Relaxed structures: Sn2Si6C5Ge3

One point defect at a time was put into Sn2Si6C5Ge3: Si vacancy (site 3 of 6); Ge vacancy (site 3 of 3); Ge-on-Sn antisite (next to 3 C and 1 Ge). The perfect cell has 32 atoms. Its lattice was held, and the atoms relaxed.

Sn2Si6C5Ge3 (Pm), relaxed in r2SCAN:
{"group": "Pm", "cell": {"a": 6.178, "b": 3.405, "c": 11.795, "beta": 100.08}, "sites": [["C", "1a", 0.2467, 0, 0.2598], ["C", "1a", 0.5297, 0, 0.9914], ["C", "1a", 0.7159, 0, 0.745], ["C", "1b", 0.2971, 0.5, 0.7611], ["C", "1b", 0.7258, 0.5, 0.2347], ["Ge", "1a", 0.9962, 0, 0.5039], ["Ge", "1b", 0.4933, 0.5, 0.4929], ["Ge", "1b", 0.9685, 0.5, 0.9988], ["Si", "1a", 0.4582, 0, 0.8185], ["Si", "1a", 0.6868, 0, 0.5857], ["Si", "1a", 0.919, 0, 0.2892], ["Si", "1b", 0.2153, 0.5, 0.5951], ["Si", "1b", 0.418, 0.5, 0.2955], ["Si", "1b", 0.6499, 0.5, 0.0645], ["Sn", "1a", 0.2424, 0, 0.0749], ["Sn", "1b", 0.9372, 0.5, 0.789]]}

Sn2Si6C5Ge3 (Pm), relaxed in PBEsol:
{"group": "Pm", "cell": {"a": 6.16, "b": 3.345, "c": 11.87, "beta": 100.25}, "sites": [["C", "1a", 0.3022, 0, 0.7633], ["C", "1a", 0.7268, 0, 0.2352], ["C", "1b", 0.2422, 0.5, 0.2598], ["C", "1b", 0.531, 0.5, 0.9913], ["C", "1b", 0.7154, 0.5, 0.7458], ["Ge", "1a", 0.489, 0, 0.4899], ["Ge", "1a", 0.961, 0, 0.9956], ["Ge", "1b", 0.9939, 0.5, 0.5027], ["Si", "1a", 0.2205, 0, 0.5987], ["Si", "1a", 0.4167, 0, 0.2928], ["Si", "1a", 0.6462, 0, 0.0663], ["Si", "1b", 0.4618, 0.5, 0.8206], ["Si", "1b", 0.6876, 0.5, 0.5878], ["Si", "1b", 0.9188, 0.5, 0.2875], ["Sn", "1a", 0.9417, 0, 0.7866], ["Sn", "1b", 0.2451, 0.5, 0.0762]]}

A neutral Si vacancy (site 3 of 6) in Sn2Si6C5Ge3 (Pm), 32-atom cell, relaxed in r2SCAN:
31
Lattice="0 -6.811 0 6.1784 -3.4055 -0.0014 -2.062 3.4055 11.6135" pbc="T T T"
C 2.849 -5.172 0.181
C 2.849 -1.639 0.181
Sn 0.011 -3.405 1.981
Si 2.947 -5.146 2.143
Si 2.947 -1.665 2.143
Sn -0.081 0 2.414
C 3.826 -6.811 2.782
C 3.826 -3.405 2.807
C 1.177 -5.084 2.919
C 1.177 -1.727 2.919
Si 3.978 -6.811 4.673
Si 3.955 -3.405 4.72
Si 1.01 -5.082 4.76
Si 1.01 -1.729 4.76
Ge 5.126 -5.115 5.794
Ge 5.126 -1.696 5.794
Ge 2.019 -3.405 5.907
Ge 2.022 0 5.889
Si 2.044 -3.405 8.216
Si -1.05 -1.694 8.315
Si 2.045 0 8.251
Si -1.05 1.694 8.315
C 3.021 -5.099 8.686
C 3.021 -1.712 8.686
C -0.055 0 8.918
C 0.04 -3.405 8.957
Sn 2.808 -4.808 10.906
Sn 2.808 -2.003 10.906
Si 0.109 -3.405 10.966
Ge -0.093 0 11.102
Ge 4.12 -6.811 11.57

A neutral Si vacancy (site 3 of 6) in Sn2Si6C5Ge3 (Pm), 32-atom cell, relaxed in PBEsol:
31
Lattice="0 -6.689 0 6.1598 -3.3445 -0.0153 -2.0821 3.3445 11.6856" pbc="T T T"
C 2.831 -5.063 0.172
C 2.831 -1.626 0.172
Sn -0.061 -3.345 1.976
Si 2.917 -5.045 2.128
Si 2.917 -1.644 2.128
Sn -0.11 0 2.446
C 3.785 -6.689 2.776
C 3.787 -3.345 2.798
C 1.156 -4.976 2.922
C 1.156 -1.713 2.922
Si 3.926 -6.689 4.651
Si 3.927 -3.345 4.707
Si 0.999 -4.979 4.753
Si 0.999 -1.71 4.753
Ge 5.107 -8.344 5.842
Ge 5.107 -5.034 5.842
Ge 2.02 -3.345 5.981
Ge 2.004 0 5.951
Si 2.04 -3.345 8.304
Si 2.031 0 8.317
Si -1.05 -1.668 8.394
Si -1.05 1.668 8.394
C 3.025 -5.015 8.734
C 3.025 -1.674 8.734
C -0.033 0 8.948
C 0.03 -3.345 9.015
Sn 2.775 -4.732 10.969
Si 0.114 -3.345 11.023
Sn 2.775 -1.957 10.969
Ge -0.177 0 11.129
Ge -2.039 -3.345 11.671

A neutral Ge vacancy (site 3 of 3) in Sn2Si6C5Ge3 (Pm), 32-atom cell, relaxed in r2SCAN:
31
Lattice="0 -6.811 0 6.1784 -3.4055 -0.0014 -2.062 3.4055 11.6135" pbc="T T T"
Ge 0.19 -3.304 0.022
Ge 0.19 -0.101 0.022
C 2.932 -1.703 0.08
C 2.851 -5.108 0.157
Si 2.98 -1.703 2.098
Si 2.959 -5.108 2.173
Sn -0.075 -3.401 2.463
Sn -0.075 -0.004 2.463
C 3.836 -6.838 2.785
C 3.836 -3.379 2.785
C 1.183 -5.108 2.986
C 1.212 -1.703 2.993
Si 4.138 -7.176 4.7
Si 4.138 -3.04 4.7
Si 0.735 -5.108 4.823
Si 1.098 -1.703 4.845
Ge 5.136 -5.108 5.73
Ge 2.098 -6.724 5.843
Ge 2.098 -3.492 5.843
Si -0.822 1.703 8.08
Si 2.116 -3.39 8.158
Si 2.116 -0.016 8.158
Si -0.864 -1.703 8.263
C 3.109 -5.108 8.634
C 3.066 -1.703 8.573
C 0.195 -3.384 8.922
C 0.195 -0.022 8.922
Sn 2.679 -1.703 10.68
Sn 2.839 -5.108 10.771
Si 0.23 -3.411 10.864
Si 0.23 0.005 10.864

A neutral Ge vacancy (site 3 of 3) in Sn2Si6C5Ge3 (Pm), 32-atom cell, relaxed in PBEsol:
31
Lattice="0 -6.689 0 6.1598 -3.3445 -0.0153 -2.0821 3.3445 11.6856" pbc="T T T"
Ge 0.21 -3.059 0.016
Ge 0.21 -0.285 0.016
C 3.003 -1.672 0.081
C 2.744 -5.017 0.188
Si 2.983 -1.672 2.097
Si 2.905 -5.017 2.202
Sn -0.103 -3.317 2.457
Sn -0.103 -0.027 2.457
C 3.813 -6.705 2.793
C 3.813 -3.328 2.793
C 1.121 -5.017 3.008
C 1.233 -1.672 3.022
Si 4.129 -7.076 4.702
Si 4.129 -2.958 4.702
Si 0.449 -5.017 4.816
Si 1.164 -1.672 4.867
Ge -1.018 -1.672 5.801
Ge 2.082 -6.455 5.876
Ge 2.082 -3.579 5.876
Si 2.126 -3.361 8.207
Si 2.126 0.017 8.207
Si -0.867 1.672 8.162
Si -0.876 -1.672 8.344
C 3.116 -1.672 8.54
C 3.142 -5.017 8.722
C 0.174 -3.333 8.974
C 0.174 -0.011 8.974
Sn 2.491 -1.672 10.628
Sn 2.92 -5.017 10.883
Si 0.233 -3.377 10.93
Si 0.233 0.033 10.93

A neutral Ge-on-Sn antisite (next to 3 C and 1 Ge) in Sn2Si6C5Ge3 (Pm), 32-atom cell, relaxed in r2SCAN:
32
Lattice="0 -6.811 0 6.1784 -3.4055 -0.0014 -2.062 3.4055 11.6135" pbc="T T T"
C 2.884 -5.117 0.088
C 2.884 -1.694 0.088
Ge 0.21 -6.811 0.193
Si 2.977 -5.115 2.097
Si 2.977 -1.696 2.097
Sn -0.053 -3.405 2.429
Ge 0.053 0 2.496
C 3.892 -3.406 2.744
C 3.851 -6.811 2.767
C 1.191 -5.17 2.934
C 1.191 -1.641 2.934
Si 3.996 -6.811 4.695
Si 4.073 -3.406 4.66
Si 1.074 -5.109 4.797
Si 1.074 -1.702 4.797
Ge -0.997 -5.092 5.761
Ge 2.129 -3.405 5.843
Ge -0.997 -1.719 5.761
Ge 2.07 0 5.889
Si 2.151 -3.405 8.162
Si 2.128 0 8.187
Si -0.971 -1.698 8.255
Si -0.971 1.698 8.255
C 3.123 -5.111 8.61
C 3.123 -1.7 8.61
C 0.087 -3.405 8.904
C 0.102 0 8.881
Sn 2.781 -5.178 10.764
Sn 2.781 -1.633 10.764
Si 0.195 -3.406 10.883
Si 0.222 0 10.858
Ge -1.902 0 11.596

A neutral Ge-on-Sn antisite (next to 3 C and 1 Ge) in Sn2Si6C5Ge3 (Pm), 32-atom cell, relaxed in PBEsol:
32
Lattice="0 -6.689 0 6.1598 -3.3445 -0.0153 -2.0821 3.3445 11.6856" pbc="T T T"
Ge 0.19 -3.345 0.028
C 2.862 -5.022 0.08
C 2.862 -1.667 0.08
Ge 0.233 -6.689 0.229
Si 2.943 -5.016 2.078
Si 2.943 -1.673 2.078
Sn -0.096 -3.345 2.476
Ge 0.023 0 2.552
C 3.85 -3.345 2.716
C 3.801 -6.689 2.75
C 1.185 -5.072 2.94
C 1.185 -1.617 2.94
Si 4.093 -3.345 4.618
Si 3.913 -6.689 4.672
Si 1.069 -4.984 4.798
Si 1.069 -1.705 4.798
Ge -0.989 -4.966 5.813
Ge -0.989 -1.723 5.813
Ge 2.199 -3.345 5.905
Ge 2.029 0 5.95
Si 2.125 -3.345 8.233
Si -0.992 -1.67 8.328
Si 2.104 0 8.256
Si -0.992 1.67 8.328
C 3.116 -5.02 8.653
C 3.116 -1.669 8.653
C 0.063 -3.345 8.948
C 0.076 0 8.932
Sn 2.731 -5.079 10.805
Sn 2.731 -1.61 10.805
Si 0.183 -3.345 10.924
Si 0.211 0 10.905
